Computed properties of HgGaSSe (P63mc)

This crystal was modelled from InGaSSe (P63mc; itself made from InSe by substitution) by replacing In by Hg.

r2SCAN+D3(BJ): meta-GGA DFT (VASP), gave the structure
rev-vdW-DF2: plane-wave DFT (VASP), relaxed for itself
BEEF-vdW: plane-wave DFT (VASP), relaxed for itself

Computing times, on virtual CPUs of a shared Intel Xeon server
Method | k-points | One run
r2SCAN+D3(BJ) (VASP) | 12×12×3 | not given
r2SCAN+D3(BJ) (GPAW) | 12×12×3 | 2 min on 6 CPUs
rev-vdW-DF2 (VASP) | 12×12×3 | not given
BEEF-vdW (VASP) | 12×12×3 | not given
r2SCAN+D4 (VASP) | 12×12×3 | not given
HSE06+D3(BJ) (VASP) | 7×7×1 | not given
One run is the wall time to compute the 8-atom cell from scratch, at fixed geometry with those k-points, plus any analysis of its bands, orbitals and charges, which differs between methods.

The formation energy's elemental references include the S8 molecule. BEEF-vdW is a GGA with nonlocal correlation for dispersion forces, fitted with surface chemistry in mind. The density of states is a broadened average over interpolated bands, and can be 20% or more from the value at the Fermi level itself.

Formation energy (eV/atom): r2SCAN+D3(BJ) gives −0.277, rev-vdW-DF2 gives −0.237, BEEF-vdW gives −0.169
Volume per atom (Å³): r2SCAN+D3(BJ) gives 23.64, rev-vdW-DF2 gives 23.88, BEEF-vdW gives 26.38
Density of states at E_F (states/eV per atom): r2SCAN+D3(BJ) gives 0.38, rev-vdW-DF2 gives 0.39, BEEF-vdW gives 0.38

It has no band gap in r2SCAN+D3(BJ), and the states at the Fermi level are mainly Se p.

The crystal is hexagonal (P63mc). Its primitive cell in extended XYZ format, in Å:
8
Lattice="3.516 0 0 -1.758 3.0449 0 0 0 17.6641" pbc="T T T"
S 0 2.03 10.69
S 1.758 1.015 1.858
Ga 1.758 1.015 11.783
Ga 0 2.03 2.951
Se 1.758 1.015 7.411
Se 0 2.03 16.243
Hg 0 2.03 5.444
Hg 1.758 1.015 14.276